Relaxed structures: C6H2B2Cl2O4

Hydrostatic pressure was applied to C6H2B2Cl2O4. The atoms and the lattice relaxed at each pressure.

C6H2B2Cl2O4 (P-1), relaxed in r2SCAN+D4 (our DFT code):
{"group": "P-1", "cell": {"a": 4.374, "b": 6.752, "c": 7.485, "alpha": 106.14, "beta": 103.39, "gamma": 91.82}, "sites": [["B", "2i", 0.4626, 0.7029, 0.7552], ["C", "2i", 0.1236, 0.3284, 0.0308], ["C", "2i", 0.1455, 0.7067, 0.1185], ["C", "2i", 0.2616, 0.5257, 0.1441], ["Cl", "2i", 0.1811, 0.8126, 0.6183], ["H", "2i", 0.2529, 0.8594, 0.2056], ["O", "2i", 0.2977, 0.1827, 0.0923], ["O", "2i", 0.4769, 0.4924, 0.7199]]}

C6H2B2Cl2O4 (P-1), relaxed in HSE06+D3(BJ) (our DFT code):
{"group": "P-1", "cell": {"a": 4.443, "b": 6.777, "c": 7.604, "alpha": 105.55, "beta": 104.89, "gamma": 91.21}, "sites": [["B", "2i", 0.4616, 0.7007, 0.7516], ["C", "2i", 0.1249, 0.3301, 0.034], ["C", "2i", 0.1436, 0.7047, 0.1146], ["C", "2i", 0.2617, 0.5257, 0.1438], ["Cl", "2i", 0.1784, 0.8099, 0.6145], ["H", "2i", 0.2496, 0.8565, 0.199], ["O", "2i", 0.2991, 0.1866, 0.0983], ["O", "2i", 0.478, 0.4924, 0.7206]]}

C6H2B2Cl2O4 (P-1), at 1 GPa, relaxed in r2SCAN+D3(BJ) (our DFT code) (doubtful: two programs disagree under rVV10):
{"group": "P-1", "cell": {"a": 4.249, "b": 6.618, "c": 7.293, "alpha": 106.98, "beta": 102.38, "gamma": 92.9}, "sites": [["B", "2i", 0.4579, 0.707, 0.7547], ["C", "2i", 0.1225, 0.324, 0.0274], ["C", "2i", 0.1507, 0.7122, 0.1259], ["C", "2i", 0.2654, 0.5268, 0.1478], ["Cl", "2i", 0.1766, 0.8185, 0.6161], ["H", "2i", 0.2627, 0.8687, 0.2187], ["O", "2i", 0.2975, 0.1751, 0.0866], ["O", "2i", 0.4698, 0.491, 0.7137]]}

C6H2B2Cl2O4 (P-1), at 1 GPa, relaxed in rVV10 (our DFT code) (doubtful: two programs disagree under rVV10):
{"group": "P-1", "cell": {"a": 4.252, "b": 6.627, "c": 7.308, "alpha": 107.4, "beta": 102.75, "gamma": 92.87}, "sites": [["B", "2i", 0.4549, 0.7088, 0.7522], ["C", "2i", 0.1218, 0.3227, 0.0271], ["C", "2i", 0.1533, 0.7138, 0.1283], ["C", "2i", 0.2674, 0.5271, 0.1496], ["Cl", "2i", 0.1716, 0.8216, 0.613], ["H", "2i", 0.2673, 0.8714, 0.223], ["O", "2i", 0.2973, 0.1719, 0.0865], ["O", "2i", 0.4648, 0.4906, 0.7096]]}

C6H2B2Cl2O4 (P-1), at 1 GPa, relaxed in r2SCAN+D4 (our DFT code):
{"group": "P-1", "cell": {"a": 4.249, "b": 6.622, "c": 7.3, "alpha": 106.88, "beta": 102.4, "gamma": 92.86}, "sites": [["B", "2i", 0.4586, 0.7069, 0.7549], ["C", "2i", 0.1225, 0.3242, 0.0275], ["C", "2i", 0.1503, 0.7118, 0.1257], ["C", "2i", 0.265, 0.5266, 0.1476], ["Cl", "2i", 0.1771, 0.8185, 0.6163], ["H", "2i", 0.2619, 0.868, 0.2183], ["O", "2i", 0.2974, 0.1754, 0.0867], ["O", "2i", 0.4704, 0.4913, 0.714]]}

C6H2B2Cl2O4 (P-1), at 1 GPa, relaxed in HSE06+D3(BJ) (our DFT code):
{"group": "P-1", "cell": {"a": 4.282, "b": 6.645, "c": 7.369, "alpha": 106.69, "beta": 103.46, "gamma": 92.44}, "sites": [["B", "2i", 0.4578, 0.7058, 0.7528], ["C", "2i", 0.1231, 0.3253, 0.0292], ["C", "2i", 0.15, 0.7101, 0.124], ["C", "2i", 0.2658, 0.5264, 0.1478], ["Cl", "2i", 0.1757, 0.8177, 0.6144], ["H", "2i", 0.2614, 0.8657, 0.2155], ["O", "2i", 0.2976, 0.1782, 0.0898], ["O", "2i", 0.4705, 0.4919, 0.7142]]}

C6H2B2Cl2O4 (P-1), at 1 GPa, relaxed in LDA (CP2K):
{"group": "P-1", "cell": {"a": 4.182, "b": 6.512, "c": 7.068, "alpha": 107.91, "beta": 101.32, "gamma": 93.5}, "sites": [["B", "2i", 0.449, 0.7049, 0.7546], ["C", "2i", 0.1225, 0.3221, 0.027], ["C", "2i", 0.1571, 0.7176, 0.1265], ["C", "2i", 0.2717, 0.5303, 0.1482], ["Cl", "2i", 0.168, 0.8153, 0.6131], ["H", "2i", 0.2754, 0.8803, 0.2202], ["O", "2i", 0.2983, 0.1729, 0.0856], ["O", "2i", 0.46, 0.4849, 0.7129]]}

C6H2B2Cl2O4 (P-1), at 2 GPa, relaxed in r2SCAN+D3(BJ) (our DFT code):
{"group": "P-1", "cell": {"a": 4.166, "b": 6.537, "c": 7.187, "alpha": 107.27, "beta": 101.6, "gamma": 93.6}, "sites": [["B", "2i", 0.4554, 0.7092, 0.7543], ["C", "2i", 0.122, 0.3215, 0.0259], ["C", "2i", 0.153, 0.7153, 0.1297], ["C", "2i", 0.267, 0.5274, 0.1498], ["Cl", "2i", 0.1743, 0.8217, 0.6145], ["H", "2i", 0.2673, 0.8737, 0.2255], ["O", "2i", 0.2978, 0.1709, 0.0838], ["O", "2i", 0.4664, 0.4902, 0.7104]]}

C6H2B2Cl2O4 (P-1), at 2 GPa, relaxed in r2SCAN+D4 (our DFT code):
{"group": "P-1", "cell": {"a": 4.169, "b": 6.54, "c": 7.188, "alpha": 107.21, "beta": 101.64, "gamma": 93.57}, "sites": [["B", "2i", 0.456, 0.7089, 0.7546], ["C", "2i", 0.1221, 0.3217, 0.0259], ["C", "2i", 0.1527, 0.715, 0.1296], ["C", "2i", 0.2667, 0.5273, 0.1496], ["Cl", "2i", 0.1745, 0.8215, 0.6148], ["H", "2i", 0.2667, 0.8733, 0.2253], ["O", "2i", 0.2977, 0.1712, 0.0837], ["O", "2i", 0.4668, 0.4902, 0.7106]]}

C6H2B2Cl2O4 (P-1), at 2 GPa, relaxed in HSE06+D3(BJ) (our DFT code):
{"group": "P-1", "cell": {"a": 4.193, "b": 6.557, "c": 7.235, "alpha": 107.09, "beta": 102.61, "gamma": 93.23}, "sites": [["B", "2i", 0.4546, 0.7083, 0.7529], ["C", "2i", 0.1225, 0.3226, 0.0271], ["C", "2i", 0.1536, 0.7136, 0.1282], ["C", "2i", 0.2684, 0.5271, 0.1498], ["Cl", "2i", 0.1729, 0.8214, 0.6132], ["H", "2i", 0.2681, 0.8714, 0.223], ["O", "2i", 0.2976, 0.1735, 0.0862], ["O", "2i", 0.4655, 0.4909, 0.7109]]}

C6H2B2Cl2O4 (P-1), at 4 GPa, relaxed in r2SCAN+D3(BJ) (our DFT code):
{"group": "P-1", "cell": {"a": 4.073, "b": 6.426, "c": 7.021, "alpha": 107.73, "beta": 100.5, "gamma": 94.6}, "sites": [["B", "2i", 0.4512, 0.7109, 0.7543], ["C", "2i", 0.1214, 0.3183, 0.0238], ["C", "2i", 0.1563, 0.7199, 0.1344], ["C", "2i", 0.2694, 0.5288, 0.1522], ["Cl", "2i", 0.1702, 0.8241, 0.6126], ["H", "2i", 0.2741, 0.8813, 0.2339], ["O", "2i", 0.2983, 0.1657, 0.08], ["O", "2i", 0.4612, 0.4876, 0.7065]]}

C6H2B2Cl2O4 (P-1), at 4 GPa, relaxed in r2SCAN+D4 (our DFT code):
{"group": "P-1", "cell": {"a": 4.072, "b": 6.426, "c": 7.027, "alpha": 107.67, "beta": 100.57, "gamma": 94.56}, "sites": [["B", "2i", 0.4513, 0.7106, 0.7544], ["C", "2i", 0.1218, 0.3185, 0.0238], ["C", "2i", 0.156, 0.7198, 0.1344], ["C", "2i", 0.2692, 0.5288, 0.1521], ["Cl", "2i", 0.1701, 0.8241, 0.6129], ["H", "2i", 0.2735, 0.8811, 0.2338], ["O", "2i", 0.2988, 0.1659, 0.08], ["O", "2i", 0.4613, 0.4876, 0.7066]]}

C6H2B2Cl2O4 (P-1), at 4 GPa, relaxed in HSE06+D3(BJ) (our DFT code):
{"group": "P-1", "cell": {"a": 4.084, "b": 6.438, "c": 7.045, "alpha": 107.51, "beta": 101.25, "gamma": 94.37}, "sites": [["B", "2i", 0.45, 0.7103, 0.753], ["C", "2i", 0.1221, 0.3192, 0.0246], ["C", "2i", 0.1567, 0.7184, 0.1334], ["C", "2i", 0.2709, 0.5285, 0.1525], ["Cl", "2i", 0.1692, 0.8248, 0.6118], ["H", "2i", 0.2745, 0.8794, 0.2325], ["O", "2i", 0.2987, 0.168, 0.0818], ["O", "2i", 0.4604, 0.4885, 0.7065]]}
